Relaxed structures: CoNi7

One point defect at a time was put into CoNi7: Ni vacancy (next to 12 Ni); Ni vacancy (next to 2 Co and 10 Ni); B interstitial. The perfect cell has 32 atoms. Its lattice was held, and the atoms relaxed.

A neutral Ni vacancy (next to 12 Ni) in CoNi7 (Fm-3m), 32-atom cell, spin-polarized, relaxed in PBEsol:
{"group": "Pm-3m", "cell": {"a": 6.928}, "sites": [["Co", "1a", 0, 0, 0], ["Co", "3c", 0, 0.5, 0.5], ["Ni", "3d", 0, 0, 0.5], ["Ni", "12i", 0, 0.2506, 0.2506], ["Ni", "12j", 0.2527, 0.2527, 0.5]]}

A neutral Ni vacancy (next to 2 Co and 10 Ni) in CoNi7 (Fm-3m), 32-atom cell, spin-polarized, relaxed in PBEsol:
{"group": "Cmmm", "cell": {"a": 9.798, "b": 9.798, "c": 6.928}, "sites": [["Co", "4h", 0.2496, 0, 0.5], ["Co", "4i", 0, 0.2468, 0], ["Ni", "2b", 0, 0.5, 0], ["Ni", "2c", 0, 0.5, 0.5], ["Ni", "2d", 0, 0, 0.5], ["Ni", "4e", 0.25, 0.25, 0], ["Ni", "4f", 0.25, 0.25, 0.5], ["Ni", "4g", 0.2462, 0, 0], ["Ni", "4j", 0, 0.2495, 0.5], ["Ni", "16r", 0.1235, 0.1241, 0.2474], ["Ni", "16r", 0.1255, 0.375, 0.2493]]}

A neutral B interstitial in CoNi7 (Fm-3m), 32-atom cell, spin-polarized, relaxed in PBEsol:
{"group": "P4mm", "cell": {"a": 6.928, "c": 6.928}, "sites": [["B", "1b", 0.5, 0.5, 0.7495], ["Co", "1a", 0, 0, 0.001], ["Co", "1b", 0.5, 0.5, 0.0197], ["Co", "2c", 0, 0.5, 0.4962], ["Ni", "1a", 0, 0, 0.4982], ["Ni", "1b", 0.5, 0.5, 0.4805], ["Ni", "2c", 0, 0.5, 0.0047], ["Ni", "4d", 0.2481, 0.2481, 0.0018], ["Ni", "4d", 0.2488, 0.2488, 0.4982], ["Ni", "4e", 0, 0.2448, 0.7497], ["Ni", "4e", 0, 0.2486, 0.2506], ["Ni", "4f", 0.2298, 0.5, 0.7508], ["Ni", "4f", 0.2454, 0.5, 0.2487]]}
